Computed properties of NaAsSSe (R3m)

This crystal was derived from NaSbSSe (R3m; itself made from PbSe by substitution) by replacing Sb by As.

How was it computed?
PBE: plane-wave DFT (VASP), gave the structure
HSE06@PBE: hybrid DFT (GPAW), at the PBE geometry
r2SCAN+SOC: meta-GGA DFT (VASP), at the PBE geometry

Computing times, on virtual CPUs of a shared server
Method | k-points | One run
PBE (VASP) | 8×8×8 | not given
r2SCAN+SOC (VASP) | 8×8×8 | not given
HSE06@PBE (GPAW) | 4×4×4 | 1.7 min on 2 CPUs
One run is the wall time to compute the 4-atom cell from scratch, at fixed geometry with those k-points, plus any analysis of its bands, orbitals and charges, which differs between methods.

A machine-learned potential finds that this structure, once disturbed, distorts and gains at least 17 meV per atom. The HSE06@PBE k-mesh misses a band edge, which was reached by a step of 0.27 eV along the PBE bands. The formation energy's elemental references include the S8 molecule.

Where are the atoms?
The crystal is trigonal, R3m (No. 160, hexagonal axes), with a = 3.856 Å, c = 20.568 Å. Its sites are Na 3a (0, 0, 0.9942); S 3a (0, 0, 0.2395); Se 3a (0, 0, 0.7624); As 3a (0, 0, 0.5039).

What does the calculation predict?
Property | Method and value
Band gap (eV) | PBE gives 0.93, HSE06@PBE gives 1.55, r2SCAN+SOC gives 1.11
Formation energy (eV/atom) | PBE gives −0.516
Volume per atom (Å³) | PBE gives 22.07
Bulk modulus (GPa) | PBE gives 45
Harmonic-mean electron mass (m_e) | PBE gives 0.178
Shear modulus (GPa) | PBE gives 26

In PBE the gap is indirect; the valence edge is mainly S p and Se p; the conduction edge is mainly As p. The machine-learned potential PET-OMAD-S+D3(BJ) disagrees on the volume per atom, giving 20.26 Å³.

What is known of its stability?
At 0 K, PBE finds no imaginary vibration at the zone centre.